Ag2MnCoO3 (P212121)

The starting structure is that of Na2Mn2O3 (P212121), with the Mn on one of its sites replaced by Co, and Na replaced by Ag.

VASP relaxed the atoms and the lattice in PBE+U, with PBE PAW potentials (O, Mn_pv, Co, Ag), a 520 eV cutoff, Gaussian smearing of 0.05 eV, U = 3.9 eV on Mn d, U = 3.32 eV on Co d and 4×4×2 k-points along the computed cell's own vectors. r2SCAN was run once at that geometry, with no U, from the same starting spins. The spins are collinear and spin–orbit coupling is left out, so no moment has an orbital part. An atom's moment is the part within a sphere round it, so the atoms' moments needn't add up to the cell's. In a test, such moments on V to Ni lay typically 0.2 to 0.4 μB from measured ordered moments. In a test, a search of spin orders like the one below ended with antiparallel spins for three in four known antiferromagnets, and with parallel ones for seven in eight ferromagnets.

Computing times, on virtual CPUs of a shared Intel Xeon server
Method | k-points | Work | Runs | Total CPU time
PBE+U (VASP) | 4×4×2 | 1 cell of 28 atoms, relaxed | 7 | 19 h
r2SCAN (VASP) | 4×4×2 | 1 cell of 28 atoms, fixed geometry | 1 | 3.5 h
A total includes any relaxation, mostly from another method's geometry, and further runs for band edges, spin states, other properties or references, whose cells and meshes can differ.

The atoms moved far, or the cell changed much in shape, as it relaxed. So its bonds may not be those of the starting structure. The PBE+U formation energy is against the pure elements, each relaxed by the same method but with no U on Mn or Co. It includes the fitted corrections of Wang et al. (2021) that the Materials Project uses: −0.687 eV for each O, −1.668 eV for each Mn and −1.638 eV for each Co. In a test on known compounds, such values lay typically 0.05 eV per atom from measured enthalpies, and over 0.18 in one case of ten. It doesn't show whether the crystal is stable against other compounds.

The crystal is orthorhombic, P212121 (No. 19), with a = 6.343 Å, b = 6.544 Å, c = 10.242 Å. These and the sites are of the conventional cell, and the computed one has 28 atoms.

Element | Site | Position | Spin moment in PBE+U (μB) | Spin moment in r2SCAN (μB)
O | 4a | 0.0967, 0.1510, 0.5983 | −0.02 | −0.02
O | 4a | 0.0466, 0.5011, 0.1928 | 0.00 | 0.02
O | 4a | 0.7064, 0.2743, 0.0638 | −0.05 | −0.06
Mn | 4a | 0.1740, 0.7937, 0.2371 | 4.54 | 4.41
Co | 4a | 0.9855, 0.4085, 0.0095 | −2.65 | −2.58
Ag | 4a | 0.3160, 0.3777, 0.2851 | 0.00 | 0.01
Ag | 4a | 0.4694, 0.0528, 0.4424 | 0.01 | 0.01

Net spin moment of the 28-atom cell: PBE+U gives 8.00 μB, r2SCAN gives 8.00 μB
Formation energy: PBE+U gives −0.982 eV/atom
Volume: PBE+U gives 15.18 Å³ per atom

In PBE+U the state given has antiparallel spins that don't cancel, and a gap at the computed k-points. Its spins started with sizes of 5 μB on Mn and 4 μB on Co. The crystal was first relaxed from a start with parallel spins, and two other patterns of signs were then tried at that geometry. The lower lay 33 meV per atom of Co or Mn below the first state, so it was relaxed in its turn and is the one given. The first had parallel spins, with a net moment of 32.00 μB for this cell. An order that wasn't tried may lie lower. The relaxation kept the symmetry of the atoms and their starting spins. Any distortions of under 0.02 Å were then averaged out.